Relaxed structures: Mg3VRh4

Films of Mg3VRh4 with (110) faces were cut to different thicknesses. Each has the bulk's composition, and bare surfaces. The in-plane lattice was held at the bulk's, and all atoms relaxed.

The (110) surface of Mg3VRh4 (P4/mmm), 4.3 Å film, spin-polarized, relaxed in r2SCAN:
16
Lattice="12.3709 0 0 0 4.3176 0 0 0 15.1521" pbc="T T F"
Mg 3.267 2.159 5.88
Mg 9.104 2.159 5.88
Mg 0 2.159 6.381
Rh 4.77 0 6.644
Rh 7.601 0 6.644
V 6.185 2.159 6.632
Rh 2.014 0 6.928
Rh 10.357 0 6.928
Rh 2.014 2.159 8.224
Rh 10.357 2.159 8.224
V 6.185 0 8.52
Rh 4.77 2.159 8.508
Rh 7.601 2.159 8.508
Mg 0 0 8.771
Mg 3.267 0 9.272
Mg 9.104 0 9.272

The (110) surface of Mg3VRh4 (P4/mmm), 4.3 Å film, spin-polarized, relaxed in PBEsol:
16
Lattice="12.3298 0 0 0 4.3041 0 0 0 15.1521" pbc="T T F"
Mg 3.268 2.152 5.858
Mg 9.062 2.152 5.858
Mg 0 2.152 6.391
Rh 4.749 0 6.65
Rh 7.581 0 6.65
V 6.165 2.152 6.648
Rh 2.028 0 6.936
Rh 10.302 0 6.936
Rh 2.028 2.152 8.216
Rh 10.302 2.152 8.216
V 6.165 0 8.504
Rh 4.749 2.152 8.502
Rh 7.581 2.152 8.502
Mg 0 0 8.761
Mg 3.268 0 9.294
Mg 9.062 0 9.294

The (110) surface of Mg3VRh4 (P4/mmm), 6.5 Å film, spin-polarized, relaxed in r2SCAN:
24
Lattice="12.3709 0 0 0 4.3176 0 0 0 17.3042" pbc="T T F"
Mg 3.105 2.159 6.341
Mg 9.266 2.159 6.341
Mg 0 2.159 6.44
V 6.185 2.159 6.534
Rh 1.555 0 6.56
Rh 4.8 0 6.647
Rh 7.571 0 6.647
Rh 10.816 0 6.56
Mg 0 0 8.652
Mg 3.071 0 8.652
V 6.185 0 8.652
Mg 9.3 0 8.652
Rh 1.615 2.159 8.652
Rh 4.776 2.159 8.652
Rh 7.595 2.159 8.652
Rh 10.756 2.159 8.652
Rh 1.555 0 10.744
Rh 4.8 0 10.657
Rh 7.571 0 10.657
Rh 10.816 0 10.744
V 6.185 2.159 10.77
Mg 0 2.159 10.865
Mg 3.105 2.159 10.963
Mg 9.266 2.159 10.963

The (110) surface of Mg3VRh4 (P4/mmm), 6.5 Å film, spin-polarized, relaxed in PBEsol:
24
Lattice="12.3298 0 0 0 4.3041 0 0 0 17.3042" pbc="T T F"
Mg 3.111 2.152 6.277
Mg 9.219 2.152 6.277
Mg 0 2.152 6.44
Rh 1.568 0 6.583
Rh 10.762 0 6.583
V 6.165 2.152 6.642
Rh 4.808 0 6.651
Rh 7.522 0 6.651
Mg 0 0 8.652
Mg 3.08 0 8.652
V 6.165 0 8.652
Mg 9.25 0 8.652
Rh 1.641 2.152 8.652
Rh 4.732 2.152 8.652
Rh 7.598 2.152 8.652
Rh 10.689 2.152 8.652
Rh 1.568 0 10.722
Rh 4.808 0 10.653
Rh 7.522 0 10.653
Rh 10.762 0 10.722
V 6.165 2.152 10.663
Mg 0 2.152 10.865
Mg 3.111 2.152 11.027
Mg 9.219 2.152 11.027

The (110) surface of Mg3VRh4 (P4/mmm), 8.6 Å film, spin-polarized, relaxed in r2SCAN:
32
Lattice="12.3709 0 0 0 4.3176 0 0 0 19.4563" pbc="T T F"
Mg 0 2.159 6.348
Mg 3.116 2.159 6.329
Mg 9.255 2.159 6.329
V 6.185 2.159 6.517
Rh 1.54 0 6.559
Rh 10.831 0 6.559
Rh 4.8 0 6.681
Rh 7.571 0 6.681
V 6.185 0 8.634
Rh 1.574 2.159 8.579
Rh 10.797 2.159 8.579
Mg 0 0 8.693
Mg 3.048 0 8.675
Mg 9.323 0 8.675
Rh 4.78 2.159 8.666
Rh 7.591 2.159 8.666
Rh 4.78 0 10.79
Rh 7.591 0 10.79
Mg 0 2.159 10.763
Mg 3.048 2.159 10.782
V 6.185 2.159 10.822
Mg 9.323 2.159 10.782
Rh 1.574 0 10.878
Rh 10.797 0 10.878
Rh 4.8 2.159 12.775
Rh 7.571 2.159 12.775
V 6.185 0 12.94
Rh 1.54 2.159 12.897
Rh 10.831 2.159 12.897
Mg 0 0 13.108
Mg 3.116 0 13.127
Mg 9.255 0 13.127

The (110) surface of Mg3VRh4 (P4/mmm), 8.6 Å film, spin-polarized, relaxed in PBEsol:
32
Lattice="12.3298 0 0 0 4.3041 0 0 0 19.4563" pbc="T T F"
Mg 0 2.152 6.312
Mg 3.136 2.152 6.261
Mg 9.194 2.152 6.261
Rh 1.55 0 6.603
Rh 10.78 0 6.603
V 6.165 2.152 6.587
Rh 4.801 0 6.681
Rh 7.529 0 6.681
Rh 1.595 2.152 8.542
Rh 10.734 2.152 8.542
V 6.165 0 8.638
Rh 4.774 2.152 8.647
Rh 7.556 2.152 8.647
Mg 0 0 8.728
Mg 3.058 0 8.69
Mg 9.272 0 8.69
Mg 0 2.152 10.728
Rh 4.774 0 10.809
Rh 7.556 0 10.809
Mg 3.058 2.152 10.767
V 6.165 2.152 10.818
Mg 9.272 2.152 10.767
Rh 1.595 0 10.914
Rh 10.734 0 10.914
Rh 4.801 2.152 12.775
Rh 7.529 2.152 12.775
V 6.165 0 12.869
Rh 1.55 2.152 12.853
Rh 10.78 2.152 12.853
Mg 0 0 13.144
Mg 3.136 0 13.196
Mg 9.194 0 13.196

The (110) surface of Mg3VRh4 (P4/mmm), 10.8 Å film, spin-polarized, relaxed in r2SCAN:
40
Lattice="12.3709 0 0 0 4.3176 0 0 0 21.6084" pbc="T T F"
Mg 0 2.159 6.341
Mg 3.118 2.159 6.336
Mg 9.253 2.159 6.336
Rh 1.574 0 6.525
Rh 10.797 0 6.525
V 6.185 2.159 6.521
Rh 4.79 0 6.694
Rh 7.581 0 6.694
Mg 0 0 8.63
V 6.185 0 8.618
Rh 1.571 2.159 8.577
Rh 10.8 2.159 8.577
Mg 3.046 0 8.667
Mg 9.325 0 8.667
Rh 4.773 2.159 8.704
Rh 7.598 2.159 8.704
Rh 1.541 0 10.804
Rh 4.783 0 10.804
Rh 7.588 0 10.804
Rh 10.83 0 10.804
Mg 0 2.159 10.804
Mg 3.025 2.159 10.804
V 6.185 2.159 10.804
Mg 9.346 2.159 10.804
Mg 3.046 0 12.942
Mg 9.325 0 12.942
Rh 4.773 2.159 12.905
Rh 7.598 2.159 12.905
Mg 0 0 12.978
V 6.185 0 12.991
Rh 1.571 2.159 13.032
Rh 10.8 2.159 13.032
Rh 4.79 0 14.915
Rh 7.581 0 14.915
Rh 1.574 0 15.083
Rh 10.797 0 15.083
V 6.185 2.159 15.088
Mg 0 2.159 15.268
Mg 3.118 2.159 15.272
Mg 9.253 2.159 15.272

The (110) surface of Mg3VRh4 (P4/mmm), 10.8 Å film, spin-polarized, relaxed in PBEsol:
40
Lattice="12.3298 0 0 0 4.3041 0 0 0 21.6084" pbc="T T F"
Mg 0 2.152 6.314
Mg 3.142 2.152 6.27
Mg 9.187 2.152 6.27
Rh 1.595 0 6.566
Rh 10.735 0 6.566
V 6.165 2.152 6.605
Rh 4.803 0 6.696
Rh 7.527 0 6.696
Rh 1.591 2.152 8.544
Rh 10.739 2.152 8.544
Mg 0 0 8.647
V 6.165 0 8.64
Mg 3.06 0 8.678
Mg 9.269 0 8.678
Rh 4.772 2.152 8.691
Rh 7.558 2.152 8.691
Rh 1.545 0 10.804
Rh 4.772 0 10.804
Rh 7.558 0 10.804
Rh 10.785 0 10.804
Mg 0 2.152 10.804
Mg 3.014 2.152 10.804
V 6.165 2.152 10.804
Mg 9.316 2.152 10.804
Mg 3.06 0 12.93
Mg 9.269 0 12.93
Rh 4.772 2.152 12.917
Rh 7.558 2.152 12.917
Mg 0 0 12.961
V 6.165 0 12.968
Rh 1.591 2.152 13.064
Rh 10.739 2.152 13.064
Rh 4.803 0 14.912
Rh 7.527 0 14.912
Rh 1.595 0 15.043
Rh 10.735 0 15.043
V 6.165 2.152 15.004
Mg 0 2.152 15.294
Mg 3.142 2.152 15.338
Mg 9.187 2.152 15.338
